Computed properties of CrMn2Ru (Fm-3m)

This crystal was derived from CrMn2Ni (I4/mmm) by replacing Ni by Ru.

The geometry is from r2SCAN (our DFT code, 500 eV cutoff) under symmetry constraints. Values from the machine-learned potential MACE-MPA-0 follow a separate relaxation.

Computing times, on virtual CPUs of a shared AMD EPYC server
Method | k-points | One run
r2SCAN (our DFT code) | 12×12×12 | 42 s on 1 CPU
r2SCAN+rVV10 (VASP) | 12×12×12 | not given
OFR2 (VASP) | 12×12×12 | not given
RPA@PBEsol (VASP) | n/a | not given
MACE-MPA-0 | n/a | under 1 s on 1 CPU
PBEsol+DMFT (w2dynamics) | 18×18×18 | not given
One run is the wall time to compute the 4-atom cell from scratch, at fixed geometry with those k-points, plus any analysis of its bands, orbitals and charges, which differs between methods. The RPA's time for a cell covers about twenty starts of its program, on the primitive cell and several k-meshes, which count as one run. DMFT's k-points and times are for primitive cells, which can have fewer atoms, and one run covers its bands and all the iterations of its loop.

r2SCAN tends to overstate a metal's moments. The formation energy's elemental references include antiferromagnetic fcc Mn. The Fermi velocity is from interpolated bands, which at times puts it 10 to 20% too low. The density of states is a broadened average over interpolated bands, and can be 20% or more from the value at the Fermi level itself. Bulk CrMn2Ru was computed with parallel spins. At its relaxed geometry under PBEsol, one antiparallel start ends about 90 meV per magnetic atom higher, and no other order was tried. That test may not hold for r2SCAN, which finds much larger moments.

The crystal is cubic (Fm-3m). Its primitive cell in fractional coordinates:
a, b, c = 4.33, 4.33, 4.33 Å; α, β, γ = 120°, 120°, 90°
Cr 0 0 0
Mn 0.75 0.25 0.5
Mn 0.25 0.75 0.5
Ru 0.5 0.5 0

Property | r2SCAN | MACE-MPA-0
Formation energy (eV/atom) | 0.316 | 0.028
Spin moment per atom (μB) | 2.58 | n/a
Volume per atom (Å³) | 14.35 | 13.15
Bulk modulus (GPa) | n/a | 156
Density of states at E_F (states/eV per atom) | 0.92 | n/a
Highest phonon at Γ (cm⁻¹) | 269 | 204
Mean Fermi velocity (10⁵ m/s) | 2.4 | n/a

It has no band gap in r2SCAN, and the states at the Fermi level are mainly Ru d, Cr d and Mn d. Local-orbital AM05 in the program SIESTA has no result, as it failed a test of convergence. The hybrid HSE06 in our DFT code has no result, as its electronic state failed the program's own checks. Dynamical mean-field theory (PBEsol+DMFT in w2dynamics; U = 4.5 eV and J = 0.7 eV on Cr d; U = 6 eV and J = 0.76 eV on Mn d; U = 4.7 eV and J = 0.62 eV on Ru d) describes the paramagnet at 600 K. Such results depend on U and J. The paramagnet is a bad metal, in which d electrons of Cr and Mn scatter too strongly to form quasiparticles, so it has no mass enhancement. It has unscreened d moments of up to 3.8 μB.

At 0 K, r2SCAN finds no imaginary vibration at the zone centre. In r2SCAN it is unstable against its elements. The RPA's numerical error is about 5 meV per atom in a crystal with a clear gap and 15 in one without (40 in a magnetic metal), or at times three times that, so it doesn't resolve smaller differences. Its formation energies count from magnetic elements whose own energies can be 0.1 to 0.2 eV per atom off. In RPA@PBEsol (VASP), at the r2SCAN geometry and so with some strain energy, this crystal's formation energy from the elements is 0.014 eV/atom.